Relaxed structures: VSi2

In VSi2, a fraction x of the Si atoms was replaced by Ge. Every composition used one cell of 9 atoms with 6 of these sites, and the atoms and the lattice relaxed.

V3Si4Ge2 (C2), relaxed in PBEsol (GPAW):
{"group": "C2", "cell": {"a": 4.609, "b": 7.993, "c": 6.411, "beta": 90.0}, "sites": [["Ge", "4c", 0.248, 0.9177, 0.3348], ["Si", "2a", 0, 0.1627, 0], ["Si", "2a", 0, 0.8355, 0], ["Si", "4c", 0.243, 0.0843, 0.6716], ["V", "2a", 0, 0.5021, 0], ["V", "4c", 0.2491, 0.7479, 0.6693]]}

VSiGe (P3212), relaxed in r2SCAN (VASP):
{"group": "P3_212", "cell": {"a": 4.656, "c": 6.445}, "sites": [["Ge", "3b", 0.1645, 0.329, "5/6"], ["Si", "3b", 0.3275, 0.1637, 0.5], ["V", "3b", 0.5029, 0.0057, "5/6"]]}

VSiGe (P3212), relaxed in PBEsol (GPAW):
{"group": "P3_212", "cell": {"a": 4.649, "c": 6.45}, "sites": [["Ge", "3b", 0.0034, 0.5017, 0.5], ["Si", "3b", 0.1688, 0.3376, "5/6"], ["V", "3b", 0.3284, 0.1642, 0.5]]}
